Relaxed structures: MgSnFeF6

Films of MgSnFeF6 with (100) faces were cut to different thicknesses. Each has the bulk's composition, and bare surfaces. Indices refer to the conventional cell of the ordered crystal (C2). On the hexagonal axes of the simpler crystal in which Mg and Fe aren't told apart, (100) is of the type {11-20}. The in-plane lattice was held at the bulk's, and all atoms relaxed.

The (100) surface of MgSnFeF6 (C2), 5.3 Å film, spin-polarized, relaxed in HSE06:
18
Lattice="9.5446 0 0 0 5.1313 0 0 0 17.566" pbc="T T F"
F 9.502 0.903 6.454
F 3.317 0.583 6.678
F 6.275 0.811 6.704
Sn 7.881 2.12 7.179
Fe 1.583 0.16 7.374
Mg 4.826 0.007 7.728
F 0.356 3.995 8.245
F 6.059 3.832 8.455
F 3.298 4.028 8.588
F 8.071 1.012 8.978
F 1.287 1.207 9.111
F 5.129 1.044 9.321
Mg 0.054 5.033 9.838
Fe 6.355 4.88 10.192
Sn 3.109 2.919 10.387
F 1.503 4.228 10.862
F 8.089 4.457 10.888
F 4.73 4.137 11.112

The (100) surface of MgSnFeF6 (C2), 5.3 Å film, spin-polarized, relaxed in PBEsol:
18
Lattice="9.4717 0 0 0 5.0693 0 0 0 17.566" pbc="T T F"
F 9.436 0.984 6.402
F 3.281 0.583 6.712
F 6.191 0.875 6.767
Sn 7.791 2.224 7.22
Fe 1.521 0.254 7.291
Mg 4.789 5.052 7.778
F 0.32 3.996 8.155
F 6.107 3.768 8.469
F 3.335 3.862 8.565
F 8.07 1.117 9.001
F 1.371 1.211 9.097
F 5.055 0.983 9.411
Mg 0.053 4.996 9.788
Sn 3.055 2.755 10.346
Fe 6.257 4.725 10.275
F 1.455 4.104 10.799
F 8.017 4.396 10.854
F 4.7 3.995 11.164

The (100) surface of MgSnFeF6 (C2), 5.3 Å film, spin-polarized, relaxed in r2SCAN:
18
Lattice="9.5484 0 0 0 5.0594 0 0 0 17.566" pbc="T T F"
F 9.495 0.866 6.497
F 3.31 0.631 6.708
F 6.291 0.801 6.723
Sn 7.888 2.118 7.197
Fe 1.593 0.157 7.389
Mg 4.825 0.008 7.73
F 0.376 3.916 8.255
F 6.05 3.747 8.454
F 3.288 3.972 8.576
F 8.062 0.997 8.99
F 1.275 1.222 9.112
F 5.15 1.053 9.311
Mg 0.051 4.962 9.836
Fe 6.367 4.812 10.177
Sn 3.114 2.851 10.369
F 1.517 4.169 10.843
F 8.084 4.338 10.858
F 4.721 4.103 11.069

The (100) surface of MgSnFeF6 (C2), 7.9 Å film, spin-polarized, relaxed in HSE06:
27
Lattice="9.5446 0 0 0 5.1313 0 0 0 20.1984" pbc="T T F"
F 3.216 0.611 6.532
F 9.474 0.731 6.594
F 6.317 0.802 6.703
Sn 7.97 2.017 7.293
Fe 1.638 5.007 7.415
Mg 4.75 5.096 7.545
F 3.315 3.85 8.12
F 0.357 3.921 8.486
F 6.075 3.971 8.499
F 1.464 1.028 9.121
F 4.795 1.073 9.119
F 8.075 0.919 9.177
Sn 3.152 2.505 10.099
Mg 0.127 5.07 10.099
Fe 6.35 5.07 10.099
F 8.075 4.091 11.022
F 4.795 3.936 11.079
F 1.464 3.982 11.078
F 6.075 1.039 11.7
F 0.357 1.088 11.712
F 3.315 1.16 12.078
Mg 4.75 5.044 12.653
Fe 1.638 0.002 12.783
Sn 7.97 2.992 12.905
F 6.317 4.207 13.496
F 9.474 4.278 13.604
F 3.216 4.399 13.666

The (100) surface of MgSnFeF6 (C2), 7.9 Å film, spin-polarized, relaxed in PBEsol:
27
Lattice="9.4717 0 0 0 5.0693 0 0 0 20.1984" pbc="T T F"
F 3.161 0.642 6.562
F 9.406 0.751 6.616
F 6.253 0.864 6.722
Sn 7.92 2.072 7.348
Fe 1.609 4.969 7.417
Mg 4.713 5.063 7.568
F 3.288 3.803 8.135
F 0.347 3.86 8.463
F 6.072 3.926 8.502
F 1.451 1.03 9.124
F 8.018 0.948 9.225
F 4.772 1.083 9.162
Sn 3.115 2.474 10.099
Mg 0.118 5.009 10.099
Fe 6.317 5.009 10.099
F 4.772 3.866 11.036
F 8.018 4 10.973
F 1.451 3.919 11.075
F 6.072 1.023 11.697
F 0.347 1.089 11.735
F 3.288 1.146 12.064
Mg 4.713 4.955 12.631
Fe 1.609 5.049 12.781
Sn 7.92 2.877 12.851
F 6.253 4.085 13.476
F 9.406 4.198 13.583
F 3.161 4.307 13.637

The (100) surface of MgSnFeF6 (C2), 7.9 Å film, spin-polarized, relaxed in r2SCAN:
27
Lattice="9.5484 0 0 0 5.0594 0 0 0 20.1984" pbc="T T F"
F 3.202 0.619 6.577
F 9.461 0.672 6.651
F 6.33 0.792 6.763
Sn 7.994 2.01 7.317
Fe 1.646 4.893 7.431
Mg 4.751 5.012 7.568
F 3.333 3.738 8.097
F 0.389 3.805 8.515
F 6.076 3.877 8.533
F 1.445 1.012 9.1
F 4.77 1.048 9.149
F 8.084 0.91 9.189
Sn 3.13 2.47 10.099
Mg 0.123 4.999 10.099
Fe 6.355 4.999 10.099
F 4.77 3.891 11.049
F 8.084 4.029 11.01
F 1.445 3.927 11.098
F 0.389 1.134 11.683
F 6.076 1.062 11.665
F 3.333 1.201 12.102
Mg 4.751 4.986 12.63
Fe 1.646 0.046 12.768
Sn 7.994 2.929 12.881
F 6.33 4.147 13.435
F 9.461 4.267 13.548
F 3.202 4.32 13.621

The (100) surface of MgSnFeF6 (C2), 10.5 Å film, spin-polarized, relaxed in HSE06:
36
Lattice="9.5446 0 0 0 5.1313 0 0 0 22.8308" pbc="T T F"
F 3.225 0.576 6.538
F 9.485 0.757 6.576
F 6.287 0.799 6.722
Sn 7.954 2.033 7.252
Fe 1.634 5.022 7.408
Mg 4.741 5.08 7.566
F 3.313 3.823 8.188
F 0.39 3.895 8.425
F 6.016 3.897 8.465
F 8.049 0.922 9.083
F 1.484 1.009 9.145
F 4.76 1.033 9.173
Mg 0.076 5.031 10.028
Sn 3.226 2.498 10.114
Fe 6.384 4.929 10.088
F 8.105 3.977 10.711
F 1.457 4.074 11.121
F 4.84 3.899 11.18
F 6.229 0.905 11.709
F 0.067 1.079 11.651
F 3.333 1.002 12.12
Fe 1.612 0.05 12.743
Sn 7.998 2.48 12.717
Mg 4.848 5.079 12.803
F 9.532 3.946 13.658
F 6.256 3.97 13.686
F 3.277 4.057 13.748
F 1.243 1.082 14.366
F 5.163 1.084 14.406
F 8.085 1.156 14.642
Mg 9.513 5.03 15.265
Fe 6.406 5.088 15.423
Sn 3.182 2.946 15.579
F 1.515 4.18 16.109
F 4.712 4.222 16.254
F 7.997 4.403 16.293

The (100) surface of MgSnFeF6 (C2), 10.5 Å film, spin-polarized, relaxed in PBEsol:
36
Lattice="9.4717 0 0 0 5.0693 0 0 0 22.8308" pbc="T T F"
F 3.172 0.611 6.573
F 9.411 0.762 6.614
F 6.229 0.849 6.755
Sn 7.902 2.077 7.327
Fe 1.608 4.98 7.422
Mg 4.701 5.041 7.597
F 3.282 3.773 8.198
F 0.387 3.831 8.424
F 6.003 3.834 8.475
F 7.987 0.925 9.149
F 1.483 1.006 9.162
F 4.732 1.023 9.227
Mg 0.075 4.97 10.043
Sn 3.179 2.473 10.13
Fe 6.344 4.861 10.091
F 8.041 3.878 10.702
F 1.461 4.013 11.14
F 4.805 3.844 11.162
F 6.197 0.906 11.691
F 0.069 1.074 11.668
F 3.305 1.04 12.129
Fe 1.608 0.058 12.74
Sn 7.914 2.446 12.7
Mg 4.811 5.018 12.788
F 9.468 3.895 13.604
F 6.219 3.913 13.669
F 3.251 3.994 13.682
F 1.268 1.085 14.355
F 5.122 1.087 14.407
F 8.018 1.146 14.633
Mg 9.437 4.947 15.234
Fe 6.344 5.008 15.409
Sn 3.166 2.842 15.503
F 1.493 4.069 16.076
F 4.676 4.157 16.217
F 7.907 4.308 16.258

The (100) surface of MgSnFeF6 (C2), 10.5 Å film, spin-polarized, relaxed in r2SCAN:
36
Lattice="9.5484 0 0 0 5.0594 0 0 0 22.8308" pbc="T T F"
F 3.217 0.588 6.59
F 9.476 0.71 6.652
F 6.299 0.787 6.805
Sn 7.973 2.03 7.296
Fe 1.645 4.91 7.433
Mg 4.737 4.989 7.6
F 3.32 3.712 8.17
F 0.42 3.788 8.464
F 6.006 3.782 8.504
F 8.054 0.914 9.115
F 1.486 0.993 9.144
F 4.728 0.982 9.226
Mg 0.079 4.97 10.035
Sn 3.212 2.447 10.133
Fe 6.389 4.831 10.097
F 8.123 3.9 10.701
F 1.447 4.024 11.143
F 4.845 3.807 11.187
F 0.071 1.102 11.644
F 6.221 0.885 11.688
F 3.349 1.009 12.13
Fe 1.615 0.078 12.734
Sn 7.986 2.462 12.698
Mg 4.853 4.998 12.796
F 9.502 3.927 13.605
F 6.26 3.916 13.687
F 3.28 3.995 13.716
F 1.231 1.127 14.326
F 5.194 1.121 14.367
F 8.094 1.197 14.661
Mg 9.512 4.98 15.23
Fe 6.419 5.058 15.398
Sn 3.198 2.879 15.535
F 1.525 4.122 16.026
F 4.702 4.199 16.179
F 7.991 4.321 16.241
